Relaxed structures: HfReS2Se2

Biaxial strain was applied to HfReS2Se2 in the (0001) plane. Positive strain is tensile. Indices refer to the conventional cell of the ordered crystal (P-6m2). The atoms and the rest of the lattice relaxed, so that the only stress is the imposed one.

HfReS2Se2 (P-6m2), relaxed in rev-vdW-DF2 (VASP):
{"group": "P-6m2", "cell": {"a": 3.442, "c": 12.357}, "sites": [["Hf", "1e", "2/3", "1/3", 0], ["Re", "1d", "1/3", "2/3", 0.5], ["S", "2i", "2/3", "1/3", 0.3855], ["Se", "2h", "1/3", "2/3", 0.1407]]}

HfReS2Se2 (P-6m2), +1.2% biaxial strain in the (0001) plane, relaxed in rev-vdW-DF2 (VASP):
{"group": "P-6m2", "cell": {"a": 3.484, "c": 12.316}, "sites": [["Hf", "1e", "2/3", "1/3", 0], ["Re", "1d", "1/3", "2/3", 0.5], ["S", "2i", "2/3", "1/3", 0.3861], ["Se", "2h", "1/3", "2/3", 0.1401]]}

HfReS2Se2 (P-6m2), +2.4% biaxial strain in the (0001) plane, relaxed in rev-vdW-DF2 (VASP):
{"group": "P-6m2", "cell": {"a": 3.525, "c": 12.269}, "sites": [["Hf", "1e", "2/3", "1/3", 0], ["Re", "1d", "1/3", "2/3", 0.5], ["S", "2i", "2/3", "1/3", 0.3866], ["Se", "2h", "1/3", "2/3", 0.1397]]}

HfReS2Se2 (P-6m2), +3.6% biaxial strain in the (0001) plane, relaxed in rev-vdW-DF2 (VASP):
{"group": "P-6m2", "cell": {"a": 3.566, "c": 12.215}, "sites": [["Hf", "1e", "2/3", "1/3", 0], ["Re", "1d", "1/3", "2/3", 0.5], ["S", "2i", "2/3", "1/3", 0.3869], ["Se", "2h", "1/3", "2/3", 0.1393]]}

HfReS2Se2 (P-6m2), +3.6% biaxial strain in the (0001) plane, other dimensions held, relaxed in rev-vdW-DF2 (VASP):
{"group": "P-6m2", "cell": {"a": 3.566, "c": 12.357}, "sites": [["Hf", "1e", "2/3", "1/3", 0], ["Re", "1d", "1/3", "2/3", 0.5], ["S", "2i", "2/3", "1/3", 0.3881], ["Se", "2h", "1/3", "2/3", 0.1379]]}
